Crystal record: Pb5Si3 (Pm)

Pb5Si3 was modelled from Ge5Si3 (Pm; itself made from Ge by substitution) by replacing Ge by Pb.

Structure relaxed by r2SCAN in a DFT program. Relaxed separately: the hybrid HSE06, PBEsol and the machine-learned potential MACE-MPA-0.

Computing times, on virtual CPUs of a shared Intel Xeon server
Method | k-points | One run
r2SCAN | 5×8×5 | 3.6 min on 2 CPUs
PBEsol | 5×8×5 | 5 min on 1 CPU
r2SCAN+SOC | 5×8×5 | 12 min on 2 CPUs
HSE06 | 5×8×5 | 2.7 min on 8 CPUs
MACE-MPA-0 | n/a | under 1 s on 1 CPU
One run is the wall time to compute the 8-atom cell from scratch, at fixed geometry with those k-points, plus any analysis of its bands, orbitals and charges, which differs between methods.

HSE06 tends to make a metal's bands too wide and its moments too large, so a GGA is often nearer to measurement. The density of states is a broadened average over interpolated bands, and can be 20% or more from the value at the Fermi level itself.

data_Pb5Si3
_symmetry_space_group_name_H-M 'Pm'
_symmetry_Int_Tables_number 6
_cell_length_a 7.45
_cell_length_b 4.444
_cell_length_c 7.872
_cell_angle_alpha 90
_cell_angle_beta 90.03
_cell_angle_gamma 90
loop_
_atom_site_label
_atom_site_fract_x
_atom_site_fract_y
_atom_site_fract_z
Si1 0.5645 0.5 0.8434
Si2 0.5594 0 0.3263
Si3 0.061 0.5 0.1682
Pb1 0.9234 0.5 0.8593
Pb2 0.469 0 0.6643
Pb3 0.0703 0 0.6598
Pb4 0.9242 0 0.3118
Pb5 0.4282 0.5 0.1669

At 0 K, r2SCAN finds a vibration that is very soft or unstable. In r2SCAN it is unstable against its elements.

Property | r2SCAN | HSE06 | PBEsol | MACE-MPA-0
Formation energy (eV/atom) | 0.400 | 0.445 | 0.469 | 0.422
Volume per atom (Å³) | 32.57 | 32.26 | 32.08 | 32.74
Bulk modulus (GPa) | n/a | n/a | n/a | 44
Density of states at E_F (states/eV per atom) | 0.17 | 0.11 | 0.24 | n/a
Highest phonon at Γ (cm⁻¹) | 293 | n/a | 292 | 267

It has no band gap in r2SCAN, and the states at the Fermi level are mainly Pb p and Si p. It has none in HSE06 either.